Magnetic moments of TbFe4C4 (P42/nmc)

The starting structure is that of GdRh4B4 (P42/nmc), with Gd replaced by Tb, Rh replaced by Fe, and B replaced by C.

VASP relaxed the atoms and the lattice in PBE, with PBE PAW potentials (C, Fe_pv, Tb_3), a 520 eV cutoff, Gaussian smearing of 0.1 eV and 6×6×4 k-points along the computed cell's own vectors. The spins are collinear and spin–orbit coupling is left out, so no moment has an orbital part. An atom's moment is the part within a sphere round it, so the atoms' moments needn't add up to the cell's. In a test, a search of spin orders like the one below ended with antiparallel spins for three in four known antiferromagnets, and with parallel ones for seven in eight ferromagnets.

Computing times, on virtual CPUs of a shared Intel Xeon server
Method | k-points | Work | Runs | Total CPU time
PBE (VASP) | 6×6×4 | 1 cell of 18 atoms, relaxed | 5 | 86 min
A total includes any relaxation, mostly from another method's geometry, and further runs for band edges, spin states, other properties or references, whose cells and meshes can differ.

The 4f electrons of Tb are frozen in the core, as in Tb³⁺, so no computed moment includes theirs. By Hund's rules the free ion has 9 μB, from spin and orbit together, and a crystal's field can lower that. The PBE formation energy is against the pure elements, each relaxed by the same method, and has no fitted corrections. In a test on known compounds, such values lay typically 0.05 eV per atom from measured enthalpies, and over 0.18 in one case of ten.

The crystal is tetragonal, P42/nmc (No. 137, origin choice 1), with a = 4.864 Å, c = 6.922 Å. These and the sites are of the conventional cell, and the computed one has 18 atoms.

Element | Site | Position | Spin moment in PBE, without the 4f electrons of Tb (μB)
C | 8g | 0.3437, 0, 0.3509 | −0.01
Fe | 8g | 0, 0.2447, 0.3610 | 0.35
Tb | 2a | 0, 0, 0 | −0.03

Net spin moment of the 18-atom cell, without the 4f electrons of Tb: PBE gives 2.66 μB
Formation energy: PBE gives 0.127 eV/atom
Volume: PBE gives 9.10 Å³ per atom

In PBE the state given has parallel spins, and no gap or one of under 0.1 eV. Its spins started with sizes of 3 μB on Fe. The crystal was first relaxed from a start with parallel spins, and two other patterns of signs were then tried at that geometry. The first state is the one given. The nearest other had no atom with a moment of 0.1 μB or more, with a net moment of 0.00 μB for this cell, and lay 3 meV per atom of Fe above it. So small a difference leaves the true order open. The relaxation kept the symmetry of the atoms and their starting spins. Any distortions of under 0.02 Å were then averaged out.

As the formation energy is positive, the crystal is unstable against its elements in this method.